Orthorhombic MgCd3Se3Te from first principles

This crystal was built from MgZn3Se3Te (Amm2; itself made from ZnSe by substitution) by replacing Zn by Cd.

Structure relaxed by PBEsol in the program VASP. Relaxed separately: the hybrid HSE06 (VASP), the machine-learned potential PET-OMat-S and r2SCAN-L (VASP).

Computing times, on virtual CPUs of a shared Intel Xeon server
Method | k-points | One run
PBEsol (VASP) | 6×4×4 | 1.7 min on 1 CPU
r2SCAN-L (VASP) | 6×4×4 | 5.2 min on 2 CPUs
r2SCAN (VASP) | 6×4×4 | 3.7 min on 2 CPUs
HSEsol (VASP) | 4×2×2 | 2.9 min on 6 CPUs
HSE06 (VASP) | 4×2×2 | 2.1 min on 12 CPUs
PET-OMat-S | n/a | under 1 s on 1 CPU
One run is the wall time to compute the 8-atom cell from scratch, at fixed geometry with those k-points, plus any analysis of its bands, orbitals and charges, which differs between methods. Semilocal runs correct the energies, forces and stresses of HSEsol (VASP) and HSE06 (VASP) for a coarse k-mesh, and a single run's time leaves them out.

Spin-orbit coupling is left out of the properties listed below, though the crystal holds Te. r2SCAN-L is an orbital-free form of r2SCAN, which takes the density's Laplacian in place of the kinetic energy density. r2SCAN-L typically makes a semiconductor's gap 0.8 eV too narrow. The HSE06 k-mesh is coarse, which can put its gap about 0.1 eV off.

The crystal is orthorhombic (Amm2). Its primitive cell in extended XYZ format, in Å:
8
Lattice="4.3618 0 0 0 4.3554 6.1436 0 -4.3554 6.1436" pbc="T T T"
Mg 2.181 0 12.256
Cd 0 -2.082 9.16
Cd 2.181 0 6.282
Cd 0 2.082 9.16
Se 2.181 -2.237 7.658
Se 0 0 10.805
Se 2.181 2.237 7.658
Te 0 0 4.6

Mg has 4 Se at 2.62 Å.

Property | PBEsol | HSE06 | PET-OMat-S | r2SCAN-L
Band gap (eV) | 0.60 | 1.52 | n/a | 0.97
Formation energy (eV/atom) | −0.657 | −0.856 | −0.719 | −0.811
Volume per atom (Å³) | 29.18 | 29.85 | 30.71 | 29.90
Bulk modulus (GPa) | 47 | n/a | 42 | n/a
Harmonic-mean electron mass (m_e) | 0.084 | 0.137 | n/a | 0.127
Harmonic-mean hole mass (m_e) | 0.20 | 0.30 | n/a | 0.30
Shear modulus (GPa) | 15 | n/a | 15 | n/a
Debye temperature from elasticity (K) | 183 | n/a | 184 | n/a
Highest TO phonon at Γ (cm⁻¹) | 256 | n/a | 243 | n/a

In PBEsol the gap is direct; the valence edge is mainly Te p and Se p; the conduction edge is mainly Cd s and Se s.

At 0 K, PBEsol finds a vibration that is very soft or unstable, though r2SCAN in the program VASP finds no imaginary vibration at the zone centre.